Crystal record: SnMoSe3Te (P3m1)

This crystal was derived from WMoSe3Te (P3m1; itself made from WSe2 by substitution) by replacing W by Sn.

The geometry is from PBE+D3(BJ) (VASP, 450 eV cutoff) under symmetry constraints.

Computing times, on virtual CPUs of a shared server
Method | k-points | One run
PBE+D3(BJ) (VASP) | 14×14×3 | 2.5 min on 1 CPU
One run is the wall time to compute the 6-atom cell from scratch, at fixed geometry with those k-points, plus any analysis of its bands, orbitals and charges, which differs between methods.

A machine-learned potential finds that this structure, once disturbed, distorts and gains at least 22 meV per atom. The density of states is a broadened average over interpolated bands, and can be 20% or more from the value at the Fermi level itself.

The crystal is trigonal (P3m1). Its primitive cell in POSCAR format:
SnMoSe3Te
1.0
3.3212 0 0
-1.6606 2.8763 0
0 0 14.7602
Se Mo Te Sn
3 1 1 1
Direct
0.6667 0.3333 0.8522
0 0 0.4206
0.6667 0.3333 0.627
0 0 0.7396
0 0 0.076
0.6667 0.3333 0.2846

Property | PBE+D3(BJ)
Formation energy (eV/atom) | −0.290
Volume per atom (Å³) | 23.50
Density of states at E_F (states/eV per atom) | 0.30

It has no band gap in PBE+D3(BJ), and the states at the Fermi level are mainly Se p, Mo d and Te p.